Crystal record: ZrSnS2Te2 (P3m1)

The starting structure is that of SnS2 (P6_3mc), with 1/2 of the S replaced by Te and 1/2 of the Sn replaced by Zr in one ordered arrangement.

We optimised the atoms and lattice with plane-wave PBE+D3(BJ) in VASP, keeping the symmetry.

Computing times, on virtual CPUs of a shared server
Method | k-points | One run
PBE+D3(BJ) (VASP) | 12×12×3 | 2 min on 1 CPU
MS2 (VASP) | 12×12×3 | 6.2 min on 4 CPUs
One run is the wall time to compute the 6-atom cell from scratch, at fixed geometry with those k-points, plus any analysis of its bands, orbitals and charges, which differs between methods.

The density of states is a broadened average over interpolated bands, and can be 20% or more from the value at the Fermi level itself. The formation energy's elemental references include the S8 molecule.

The crystal is trigonal, P3m1 (No. 156), with a = 3.830 Å, c = 12.351 Å. Its sites are S 1b (1/3, 2/3, 0.2668), 1a (0, 0, 0.4919); Zr 1b (1/3, 2/3, 0.5936); Sn 1c (2/3, 1/3, 0.1511); Te 1c (2/3, 1/3, 0.7490), 1a (0, 0, 0.9976).

Property | PBE+D3(BJ)
Formation energy (eV/atom) | −0.747
Volume per atom (Å³) | 26.14
Density of states at E_F (states/eV per atom) | 0.26

It has no band gap in PBE+D3(BJ).